Tetragonal Ba2TiGeO6 from first principles

Ba2TiGeO6 was modelled from Ba2ZrGeO6 (Fm-3m) by rearranging the Ge and Zr atoms into a pattern of space group P4/mmm, then replacing Zr by Ti.

How was it computed?
HSE06: hybrid DFT (VASP), gave the structure
G0W0@HSE06: many-body GW (VASP), at the HSE06 geometry
r2SCAN: meta-GGA DFT (VASP), relaxed for itself

Computing times, on virtual CPUs of a shared AMD EPYC server
Method | k-points | One run
HSE06 (VASP) | 2×2×3 | 5.2 min on 6 CPUs
r2SCAN (VASP) | 4×4×6 | 3.8 min on 1 CPU
MS1 (VASP) | 4×4×6 | 5.2 min on 2 CPUs
HSE12s (VASP) | 3×3×3 | 6 min on 8 CPUs
G0W0@HSE06 (VASP) | 2×2×3 | 13 min on 16 CPUs
evGW0@PBEsol (VASP) | 2×2×3 | 9.5 min on 16 CPUs
G0W0+BSE (VASP) | 4×4×6 | 12 min on 16 CPUs
One run is the wall time to compute the 10-atom cell from scratch, at fixed geometry with those k-points, plus any analysis of its bands, orbitals and charges, which differs between methods. Semilocal runs correct the energies, forces and stresses of HSE06 (VASP) for a coarse k-mesh, and a single run's time leaves them out. The time of a method with +BSE in its name includes its semilocal bands and screening, but not the run whose gap it borrows.

The G0W0@HSE06 gap is rough, as its basis and k-mesh aren't fully converged. Optical values are for the mean permittivity over polarisations, from direct transitions, broadened by 0.1 eV or more, and lack excitons, local fields and phonons. They have a k-mesh of their own (10×10×14), which can leave them a few per cent off. For G0W0@HSE06 they come from the transitions of r2SCAN, all moved by the difference between the direct gaps, which can jump by a few tenths of an eV where that gap changes its k-point or its bands. For HSE06 they come from its own bands, often on a coarser mesh. The onset of absorption is not the band gap. In tests on known crystals, it was typically 23% too low in PBEsol and 8% too low in r2SCAN, but 9% too high with the hybrid HSE06. The HSE06 k-mesh is coarse, which can put its gap about 0.1 eV off.

Where are the atoms?
The crystal is tetragonal (P4/mmm). Its primitive cell in POSCAR format:
Ba2TiGeO6
1.0
3.9236 0 3.9236
3.9236 0 -3.9236
0 3.9679 0
O Ge Ti Ba
6 1 1 2
Direct
0.7635 0.7635 0
0.2561 0.2561 0
0.0098 0.0098 0.5
0.5098 0.5098 0.5
0.7635 0.2561 0
0.2561 0.7635 0
0.0098 0.0098 0
0.5098 0.5098 0
0.5098 0.0098 0.5
0.0098 0.5098 0.5

What is known of its stability?
At 0 K, the machine-learned potential SevenNet-0 finds it unstable, with imaginary vibration at the zone centre (down to 242i cm⁻¹).

What does the calculation predict?
Property | Method and value
Band gap (eV) | HSE06 gives 3.57, G0W0@HSE06 gives 4.21, r2SCAN gives 2.39
Formation energy (eV/atom) | HSE06 gives −2.754, r2SCAN gives −2.925
Volume per atom (Å³) | HSE06 gives 12.22, r2SCAN gives 12.38
Onset of strong absorption (10 per μm), in eV | HSE06 gives 4.52, G0W0@HSE06 gives 4.85, r2SCAN gives 3.35

In HSE06 the gap is indirect; the conduction edge is mainly Ti d and Ge s. The self-consistent evGW0@PBEsol in the program VASP gives a band gap of 4.19 eV. Excitons were added by the Bethe-Salpeter equation (G0W0+BSE, in VASP), on r2SCAN bands moved rigidly to the gap of G0W0@HSE06. In tests, such excitons' binding energies lay 10 to 90% above those of published calculations. The ions are held still. In a polar crystal their screening weakens the real binding, at times severalfold if it is well under 1 eV. The equation's k-mesh and limited bands can put its refractive index 5% off, or 10% near the absorption edge. Too narrow a borrowed gap puts the excitons too low by as much, and an index too high. In G0W0+BSE, the lowest direct exciton's binding energy is 0.58 eV and the mean refractive index at 589 nm is 2.29. The binding energy counts from the smallest direct gap, and that exciton is dark or weak.